Relaxed structures: Yb2PdPtSb2

In Yb2PdPtSb2, every Pt atom was replaced by Ni or Au. Each began in the structure of Yb2PdPtSb2, and the atoms and the lattice relaxed within its symmetry.

Yb2PdPtSb2 (P-4m2), relaxed in PBEsol (our DFT code) (doubtful):
{"group": "P-4m2", "cell": {"a": 4.609, "c": 6.517}, "sites": [["Pd", "1a", 0, 0, 0], ["Pt", "1c", 0.5, 0.5, 0.5], ["Sb", "2g", 0, 0.5, 0.7486], ["Yb", "2g", 0, 0.5, 0.2491]]}

Yb2PdPtSb2 (P-4m2), relaxed in mBEEF (VASP):
{"group": "P-4m2", "cell": {"a": 4.598, "c": 6.509}, "sites": [["Pd", "1a", 0, 0, 0], ["Pt", "1c", 0.5, 0.5, 0.5], ["Sb", "2g", 0, 0.5, 0.7361], ["Yb", "2g", 0, 0.5, 0.2407]]}

Yb2PdPtSb2 (P-4m2), relaxed in r2SCAN (our DFT code):
{"group": "P-4m2", "cell": {"a": 4.647, "c": 6.572}, "sites": [["Pd", "1a", 0, 0, 0], ["Pt", "1c", 0.5, 0.5, 0.5], ["Sb", "2g", 0, 0.5, 0.7469], ["Yb", "2g", 0, 0.5, 0.2485]]}

Yb2PdPtSb2 (P-4m2), relaxed in HSEsol (our DFT code):
{"group": "P-4m2", "cell": {"a": 4.631, "c": 6.561}, "sites": [["Pd", "1a", 0, 0, 0], ["Pt", "1c", 0.5, 0.5, 0.5], ["Sb", "2g", 0, 0.5, 0.7371], ["Yb", "2g", 0, 0.5, 0.2418]]}

Yb2PdPtSb2 (P-4m2), relaxed in HSE06 (our DFT code):
{"group": "P-4m2", "cell": {"a": 4.684, "c": 6.639}, "sites": [["Pd", "1a", 0, 0, 0], ["Pt", "1c", 0.5, 0.5, 0.5], ["Sb", "2g", 0, 0.5, 0.7361], ["Yb", "2g", 0, 0.5, 0.242]]}

Yb2NiPdSb2 (P-4m2), spin-polarized, relaxed in mBEEF (VASP) (doubtful):
{"group": "P-4m2", "cell": {"a": 4.514, "c": 6.44}, "sites": [["Ni", "1c", 0.5, 0.5, 0.5], ["Pd", "1a", 0, 0, 0], ["Sb", "2g", 0, 0.5, 0.7252], ["Yb", "2g", 0, 0.5, 0.2429]]}

Yb2NiPdSb2 (P-4m2), spin-polarized, relaxed in HSEsol (our DFT code) (doubtful: the run may have ended in a false, metastable or unconverged electronic or spin state):
{"group": "P-4m2", "cell": {"a": 4.536, "c": 6.49}, "sites": [["Ni", "1c", 0.5, 0.5, 0.5], ["Pd", "1a", 0, 0, 0], ["Sb", "2g", 0, 0.5, 0.7282], ["Yb", "2g", 0, 0.5, 0.249]]}

Yb2PdAuSb2 (P-4m2), relaxed in mBEEF (VASP):
{"group": "P-4m2", "cell": {"a": 4.641, "c": 6.594}, "sites": [["Au", "1c", 0.5, 0.5, 0.5], ["Pd", "1a", 0, 0, 0], ["Sb", "2g", 0, 0.5, 0.7587], ["Yb", "2g", 0, 0.5, 0.2478]]}

Yb2PdAuSb2 (P-4m2), relaxed in r2SCAN (our DFT code):
{"group": "P-4m2", "cell": {"a": 4.692, "c": 6.673}, "sites": [["Au", "1c", 0.5, 0.5, 0.5], ["Pd", "1a", 0, 0, 0], ["Sb", "2g", 0, 0.5, 0.7594], ["Yb", "2g", 0, 0.5, 0.2468]]}

Yb2PdAuSb2 (P-4m2), relaxed in HSEsol (our DFT code):
{"group": "P-4m2", "cell": {"a": 4.676, "c": 6.648}, "sites": [["Au", "1c", 0.5, 0.5, 0.5], ["Pd", "1a", 0, 0, 0], ["Sb", "2g", 0, 0.5, 0.7574], ["Yb", "2g", 0, 0.5, 0.2455]]}

Yb2PdAuSb2 (P-4m2), relaxed in HSE06 (our DFT code):
{"group": "P-4m2", "cell": {"a": 4.735, "c": 6.732}, "sites": [["Au", "1c", 0.5, 0.5, 0.5], ["Pd", "1a", 0, 0, 0], ["Sb", "2g", 0, 0.5, 0.7575], ["Yb", "2g", 0, 0.5, 0.2455]]}

Yb2NiPdSb2 (P-4m2), held on the lattice of Yb2PdPtSb2, spin-polarized, relaxed in PBEsol (our DFT code):
{"group": "P-4m2", "cell": {"a": 4.608, "c": 6.517}, "sites": [["Ni", "1c", 0.5, 0.5, 0.5], ["Pd", "1a", 0, 0, 0], ["Sb", "2g", 0, 0.5, 0.7358], ["Yb", "2g", 0, 0.5, 0.2536]]}

Yb2NiPdSb2 (P-4m2), held on the lattice of Yb2PdPtSb2, spin-polarized, relaxed in mBEEF (VASP):
{"group": "P-4m2", "cell": {"a": 4.596, "c": 6.506}, "sites": [["Ni", "1c", 0.5, 0.5, 0.5], ["Pd", "1a", 0, 0, 0], ["Sb", "2g", 0, 0.5, 0.7255], ["Yb", "2g", 0, 0.5, 0.2421]]}

Yb2NiPdSb2 (P-4m2), held on the lattice of Yb2PdPtSb2, spin-polarized, relaxed in HSEsol (our DFT code):
{"group": "P-4m2", "cell": {"a": 4.631, "c": 6.562}, "sites": [["Ni", "1c", 0.5, 0.5, 0.5], ["Pd", "1a", 0, 0, 0], ["Sb", "2g", 0, 0.5, 0.7376], ["Yb", "2g", 0, 0.5, 0.2453]]}

Yb2NiPdSb2 (P-4m2), held on the lattice of Yb2PdPtSb2, spin-polarized, relaxed in HSE06 (our DFT code):
{"group": "P-4m2", "cell": {"a": 4.685, "c": 6.639}, "sites": [["Ni", "1c", 0.5, 0.5, 0.5], ["Pd", "1a", 0, 0, 0], ["Sb", "2g", 0, 0.5, 0.7383], ["Yb", "2g", 0, 0.5, 0.2445]]}
